Tetragonal W3ZrTi2N6 from first principles

This crystal was derived from Hf3ZrTi2N6 (P4/mmm; itself made from HfTiN2 by substitution) by replacing Hf by W.

r2SCAN: meta-GGA DFT (our DFT code), gave the structure
HSE06: hybrid DFT (our DFT code), relaxed for itself
PBEsol: plane-wave DFT (our DFT code), relaxed for itself
HISS+SOC: hybrid DFT (our DFT code), at the r2SCAN geometry

Computing times, on virtual CPUs of a shared Intel Xeon server
Method | k-points | One run
r2SCAN (our DFT code) | 10×10×3 | 83 s on 1 CPU
r2SCAN (VASP) | 10×10×3 | not given
PBEsol (our DFT code) | 10×10×3 | 41 s on 1 CPU
v2-sregTM (VASP) | 10×10×3 | not given
r2SCAN+SOC (our DFT code) | 10×10×3 | 3.6 min on 1 CPU
HISS+SOC (our DFT code) | 10×10×3 | 4.4 min on 16 CPUs
HSE06 (our DFT code) | 10×10×3 | 40 s on 6 CPUs
PBEsol+DMFT (w2dynamics) | 12×12×4 | not given
One run is the wall time to compute the 12-atom cell from scratch, at fixed geometry with those k-points, plus any analysis of its bands, orbitals and charges, which differs between methods. DMFT's k-points and times are for primitive cells, which can have fewer atoms, and one run covers its bands and all the iterations of its loop.

A machine-learned potential finds that this structure, once disturbed, distorts and gains at least 97 meV per atom. HSE06 tends to make a metal's bands too wide and its moments too large, so a GGA is often nearer to measurement. HISS+SOC tends to make a metal's bands too wide and its moments too large, so a GGA is often nearer to measurement. HISS is a doubly range-separated hybrid on PBE, with exact exchange only at middle range. The density of states is a broadened average over interpolated bands, and can be 20% or more from the value at the Fermi level itself.

The crystal is tetragonal (P4/mmm). Its primitive cell in POSCAR format:
W3ZrTi2N6
1.0
3.0702 0 0
0 3.0702 0
0 0 13.0201
N Ti Zr W
6 2 1 3
Direct
0 0 0
0.5 0.5 0.8263
0 0 0.3371
0.5 0.5 0.1737
0 0 0.6629
0.5 0.5 0.5
0.5 0.5 0.335
0.5 0.5 0.665
0.5 0.5 0
0 0 0.8251
0 0 0.1749
0 0 0.5

Property | r2SCAN | HSE06 | PBEsol | HISS+SOC
Formation energy (eV/atom) | −0.864 | −0.737 | −0.940 | n/a
Volume per atom (Å³) | 10.23 | 10.05 | 10.03 | n/a
Density of states within 0.4 eV of E_F (states/eV per atom) | 0.52 | 0.41 | 0.53 | 0.38

It has no band gap in r2SCAN, and the states at the Fermi level are mainly W d and Ti d. It has none in HISS+SOC or HSE06 either. Dynamical mean-field theory (PBEsol+DMFT in w2dynamics; U = 4.6 eV and J = 0.57 eV on Ti d; a static U of 6 eV on N p) describes the paramagnet at 600 K. Such results depend on U and J, and some true Mott insulators stay metals. The paramagnet is a Fermi liquid. It has a mass enhancement of 1.0 and no large unscreened d moment.

At 0 K, the machine-learned potential PET-OMat-S finds it unstable, with imaginary vibration at the zone centre (down to 141i cm⁻¹).